Computed properties of SnGe3I8 (P-6m2)

The starting structure is that of GeI2 (P-6m2), with 1/4 of the Ge replaced by Sn in one ordered arrangement.

Method
VASP relaxed the cell in rev-vdW-DF2, with PBE PAW potentials (Ge_d, Sn_d, I), a 500 eV cutoff, Gaussian smearing of 0.02 eV. That geometry also served for the hybrid HSE06@PBE (GPAW) and r2SCAN+rVV10 (VASP).

Computing times, on virtual CPUs of a shared server
Method | k-points | One run
rev-vdW-DF2 (VASP) | 7×7×1 | not given
r2SCAN+rVV10 (VASP) | 7×7×1 | not given
HSE06@PBE (GPAW) | 4×4×1 | 2.1 min on 4 CPUs
One run is the wall time to compute the 12-atom cell from scratch, at fixed geometry with those k-points, plus any analysis of its bands, orbitals and charges, which differs between methods.

Spin-orbit coupling is left out of the properties listed below, though the crystal holds I. The formation energy's elemental references include the I2 molecule. In rev-vdW-DF2, the valence edge lies off the points of symmetry and was only roughly located, which at times puts the hole mass 10% or more off.

Structure
The crystal is hexagonal (P-6m2). Its primitive cell in fractional coordinates:
a, b, c = 4.139, 4.139, 31.974 Å; α, β, γ = 90°, 90°, 120°
Ge 0 0 0.2526
Ge 0 0 0.5
Ge 0 0 0.7474
Sn 0 0 0
I 0.3333 0.6667 0.0662
I 0.3333 0.6667 0.1923
I 0.3333 0.6667 0.3128
I 0.3333 0.6667 0.4397
I 0.3333 0.6667 0.5603
I 0.3333 0.6667 0.6872
I 0.3333 0.6667 0.8077
I 0.3333 0.6667 0.9338

Sn has 6 I at 3.19 Å; Ge has 6 I at 3.07 Å.

Properties
Property | Method and value
Band gap (eV) | rev-vdW-DF2 gives 1.20, HSE06@PBE gives 1.71, r2SCAN+rVV10 gives 1.31
Formation energy (eV/atom) | rev-vdW-DF2 gives −0.557
Volume per atom (Å³) | rev-vdW-DF2 gives 39.53
Harmonic-mean electron mass (m_e) | rev-vdW-DF2 gives 0.758
Harmonic-mean hole mass (m_e) | rev-vdW-DF2 gives 1.13

In rev-vdW-DF2 the gap is indirect; the valence edge is mainly I p; the conduction edge is mainly Sn p and I p.